Relaxed structures: Al

Hydrostatic pressure was applied to Al. The atoms and the lattice relaxed at each pressure.

Al (Fm-3m), relaxed in revTPSS (VASP):
{"group": "Fm-3m", "cell": {"a": 4.006}, "sites": [["Al", "4a", 0, 0, 0]]}

Al (Fm-3m), at 4 GPa, relaxed in r2SCAN (VASP):
{"group": "Fm-3m", "cell": {"a": 3.938}, "sites": [["Al", "4a", 0, 0, 0]]}

Al (Fm-3m), at 4 GPa, relaxed in revTPSS (VASP):
{"group": "Fm-3m", "cell": {"a": 3.95}, "sites": [["Al", "4a", 0, 0, 0]]}

Al (Fm-3m), at 8 GPa, relaxed in r2SCAN (VASP):
{"group": "Fm-3m", "cell": {"a": 3.894}, "sites": [["Al", "4a", 0, 0, 0]]}

Al (Fm-3m), at 8 GPa, relaxed in revTPSS (VASP):
{"group": "Fm-3m", "cell": {"a": 3.904}, "sites": [["Al", "4a", 0, 0, 0]]}

Al (Fm-3m), at 12 GPa, relaxed in r2SCAN (VASP):
{"group": "Fm-3m", "cell": {"a": 3.855}, "sites": [["Al", "4a", 0, 0, 0]]}

Al (Fm-3m), at 12 GPa, relaxed in revTPSS (VASP):
{"group": "Fm-3m", "cell": {"a": 3.864}, "sites": [["Al", "4a", 0, 0, 0]]}

Al (Fm-3m), at 16 GPa, relaxed in r2SCAN (VASP):
{"group": "Fm-3m", "cell": {"a": 3.821}, "sites": [["Al", "4a", 0, 0, 0]]}

Al (Fm-3m), at 16 GPa, relaxed in revTPSS (VASP):
{"group": "Fm-3m", "cell": {"a": 3.828}, "sites": [["Al", "4a", 0, 0, 0]]}
